Crystal record: IrCo2Rh (Pmmm)

IrCo2Rh was modelled from IrCo2Ag (Pmmm; itself made from NiPt by substitution) by replacing Ag by Rh.

How was it computed?
We optimised the atoms and lattice with plane-wave PBE in VASP, keeping the symmetry. For comparison we relaxed it with the machine-learned potential PET-OMat-S.

Computing times, on virtual CPUs of a shared server
Method | k-points | One run
PBE (VASP) | 14×10×7 | 4.4 min on 2 CPUs
SCAN (VASP) | 14×10×7 | 12 min on 8 CPUs
PET-OMat-S | n/a | under 1 s on 1 CPU
One run is the wall time to compute the 4-atom cell from scratch, at fixed geometry with those k-points, plus any analysis of its bands, orbitals and charges, which differs between methods.

The plasma energy is the unscreened one, from the bands' slopes on the Fermi surface, which was sampled on a fine grid of its own, and not on the k-mesh. It is not the plasmon's energy, which is shifted by transitions between bands. Among metals that have been measured, Drude fits to optical data mostly come within 10% of such values for simple and noble metals. They are up to about 40% lower for transition metals and their compounds, and lower still for strongly correlated ones. The mean over directions is a root mean square. Spin-orbit coupling can matter with Ir: in tests on metals with 5d elements, it lowered the plasma energy by 5% typically and 17% at most. Bulk IrCo2Rh was computed with parallel spins. At its relaxed geometry under PBE, the lower of two antiparallel starts ends about 20 meV per magnetic atom lower, so the moment, gap and stability given are not the ground state's.

Where are the atoms?
The crystal is orthorhombic (Pmmm). Its primitive cell in JSON:
{"lattice_angstrom": [[2.6429, 0.0, 0.0], [0.0, 3.5885, 0.0], [0.0, 0.0, 5.2898]], "species": ["Co", "Co", "Rh", "Ir"], "fractional": [[0.5, 0.5, 0.2536], [0.5, 0.5, 0.7464], [0.0, 0.0, 0.0], [0.0, 0.0, 0.5]]}

What does the calculation predict?
Formation energy (eV/atom): PBE gives 0.051, PET-OMat-S gives 0.051
Spin moment per atom (μB): PBE gives 0.63
Volume per atom (Å³): PBE gives 12.54, PET-OMat-S gives 12.50
Drude plasma energy (mean over directions), in eV: PBE gives 6.65

It has no band gap in PBE, and the states at the Fermi level are mainly Co d and Rh d. SCAN in the program VASP disagrees on the spin moment per atom, giving 1.29 μB.

What is known of its stability?
At 0 K, PET-OMat-S finds no imaginary vibration in a supercell of 64 atoms. In PBE it is unstable against its elements.